Relaxed structures: Mg2ZrO4

A uniaxial stress strained Mg2ZrO4 along [010]. Positive strain is tensile. Indices refer to the conventional cell of the ordered crystal (Imma). On the cubic axes of the simpler crystal in which Mg and Zr aren't told apart, [010] is of the type <110>. The atoms and the rest of the lattice relaxed, so that the only stress is the imposed one.

Mg2ZrO4 (Imma), +1% uniaxial strain along [010], relaxed in PBEsol (VASP):
{"group": "Imma", "cell": {"a": 6.044, "b": 6.369, "c": 8.604}, "sites": [["Mg", "4d", 0.25, 0.25, 0.75], ["Mg", "4e", 0, 0.25, 0.135], ["O", "8h", 0, 0.0188, 0.7398], ["O", "8i", 0.2303, 0.25, 0.5028], ["Zr", "4b", 0, 0, 0.5]]}

Mg2ZrO4 (Imma), +2% uniaxial strain along [010], relaxed in PBEsol (VASP):
{"group": "Imma", "cell": {"a": 6.041, "b": 6.433, "c": 8.555}, "sites": [["Mg", "4d", 0.25, 0.25, 0.75], ["Mg", "4e", 0, 0.25, 0.1352], ["O", "8h", 0, 0.0195, 0.7409], ["O", "8i", 0.2289, 0.25, 0.5021], ["Zr", "4b", 0, 0, 0.5]]}

Mg2ZrO4 (Imma), +3% uniaxial strain along [010], relaxed in PBEsol (VASP):
{"group": "Imma", "cell": {"a": 6.039, "b": 6.496, "c": 8.505}, "sites": [["Mg", "4d", 0.25, 0.25, 0.75], ["Mg", "4e", 0, 0.25, 0.1353], ["O", "8h", 0, 0.0202, 0.742], ["O", "8i", 0.2276, 0.25, 0.5013], ["Zr", "4b", 0, 0, 0.5]]}

Mg2ZrO4 (Imma), +3% uniaxial strain along [010], other dimensions held, relaxed in PBEsol (VASP):
{"group": "Imma", "cell": {"a": 6.047, "b": 6.496, "c": 8.652}, "sites": [["Mg", "4d", 0.25, 0.25, 0.75], ["Mg", "4e", 0, 0.25, 0.1363], ["O", "8h", 0, 0.0192, 0.7389], ["O", "8i", 0.2286, 0.25, 0.502], ["Zr", "4b", 0, 0, 0.5]]}
